Relaxed structures: PdCuSn4

In PdCuSn4, one Cu atom in 4 was replaced by Ag or Cd. All runs used one cell of 24 atoms, in which the atoms and the lattice relaxed.

PdCuSn4 (Fmmm), relaxed in PBEsol:
{"group": "Fmmm", "cell": {"a": 9.286, "b": 9.292, "c": 11.585}, "sites": [["Cu", "8e", 0.25, 0.25, 0], ["Pd", "8f", 0.25, 0.25, 0.25], ["Sn", "16m", 0, 0.1618, 0.13], ["Sn", "16n", 0.1622, 0, 0.3699]]}

Ag substituting for Cu in PdCuSn4 (Fmmm), 1 in 4, relaxed in PBEsol:
{"group": "C2/m", "cell": {"a": 9.337, "b": 11.626, "c": 9.349, "beta": 90.04}, "sites": [["Ag", "2a", 0, 0, 0], ["Cu", "2b", 0, 0.5, 0], ["Cu", "2c", 0, 0, 0.5], ["Cu", "2d", 0, 0.5, 0.5], ["Pd", "4g", 0, 0.252, 0], ["Pd", "4h", 0, 0.2626, 0.5], ["Sn", "8j", 0.0875, 0.1336, 0.7423], ["Sn", "8j", 0.0898, 0.3708, 0.248], ["Sn", "8j", 0.2454, 0.13, 0.4133], ["Sn", "8j", 0.2456, 0.3672, 0.9083]]}

Ag substituting for Cu in PdCuSn4 (Fmmm), 1 in 4, relaxed in HSE06:
{"group": "C2/m", "cell": {"a": 9.425, "b": 11.675, "c": 9.459, "beta": 90.03}, "sites": [["Ag", "2a", 0, 0, 0], ["Cu", "2b", 0, 0.5, 0], ["Cu", "2c", 0, 0, 0.5], ["Cu", "2d", 0, 0.5, 0.5], ["Pd", "4g", 0, 0.2544, 0], ["Pd", "4h", 0, 0.2595, 0.5], ["Sn", "8j", 0.0886, 0.1347, 0.7434], ["Sn", "8j", 0.0902, 0.3695, 0.2492], ["Sn", "8j", 0.2465, 0.3658, 0.9072], ["Sn", "8j", 0.2469, 0.1312, 0.412]]}

Ag substituting for Cu in PdCuSn4 (Fmmm), 1 in 4, relaxed in HSE12:
{"group": "C2/m", "cell": {"a": 9.406, "b": 11.655, "c": 9.447, "beta": 90.02}, "sites": [["Ag", "2a", 0, 0, 0], ["Cu", "2b", 0, 0.5, 0], ["Cu", "2c", 0, 0, 0.5], ["Cu", "2d", 0, 0.5, 0.5], ["Pd", "4g", 0, 0.2544, 0], ["Pd", "4h", 0, 0.2588, 0.5], ["Sn", "8j", 0.0889, 0.1347, 0.7436], ["Sn", "8j", 0.0902, 0.3694, 0.2494], ["Sn", "8j", 0.2465, 0.3657, 0.9069], ["Sn", "8j", 0.2472, 0.1313, 0.4118]]}

Cd substituting for Cu in PdCuSn4 (Fmmm), 1 in 4, relaxed in PBEsol:
{"group": "C2/m", "cell": {"a": 9.364, "b": 11.691, "c": 9.411, "beta": 90.02}, "sites": [["Cd", "2a", 0, 0, 0], ["Cu", "2b", 0, 0.5, 0], ["Cu", "2c", 0, 0, 0.5], ["Cu", "2d", 0, 0.5, 0.5], ["Pd", "4g", 0, 0.2429, 0], ["Pd", "4h", 0, 0.2648, 0.5], ["Sn", "8j", 0.0884, 0.1348, 0.2641], ["Sn", "8j", 0.0888, 0.3703, 0.7532], ["Sn", "8j", 0.2382, 0.365, 0.0932], ["Sn", "8j", 0.2458, 0.1299, 0.5865]]}

Cd substituting for Cu in PdCuSn4 (Fmmm), 1 in 4, relaxed in HSE06:
{"group": "C2/m", "cell": {"a": 9.457, "b": 11.747, "c": 9.515, "beta": 90.01}, "sites": [["Cd", "2a", 0, 0, 0], ["Cu", "2b", 0, 0.5, 0], ["Cu", "2c", 0, 0, 0.5], ["Cu", "2d", 0, 0.5, 0.5], ["Pd", "4g", 0, 0.247, 0], ["Pd", "4h", 0, 0.2613, 0.5], ["Sn", "8j", 0.0892, 0.3692, 0.7515], ["Sn", "8j", 0.0895, 0.1358, 0.2624], ["Sn", "8j", 0.2401, 0.3636, 0.0945], ["Sn", "8j", 0.2473, 0.131, 0.5871]]}

Cd substituting for Cu in PdCuSn4 (Fmmm), 1 in 4, relaxed in HSE12:
{"group": "C2/m", "cell": {"a": 9.44, "b": 11.729, "c": 9.5, "beta": 90.01}, "sites": [["Cd", "2a", 0, 0, 0], ["Cu", "2b", 0, 0.5, 0], ["Cu", "2c", 0, 0, 0.5], ["Cu", "2d", 0, 0.5, 0.5], ["Pd", "4g", 0, 0.2475, 0], ["Pd", "4h", 0, 0.2606, 0.5], ["Sn", "8j", 0.0892, 0.3691, 0.7513], ["Sn", "8j", 0.0897, 0.1358, 0.2621], ["Sn", "8j", 0.2405, 0.3635, 0.0948], ["Sn", "8j", 0.2476, 0.131, 0.5872]]}
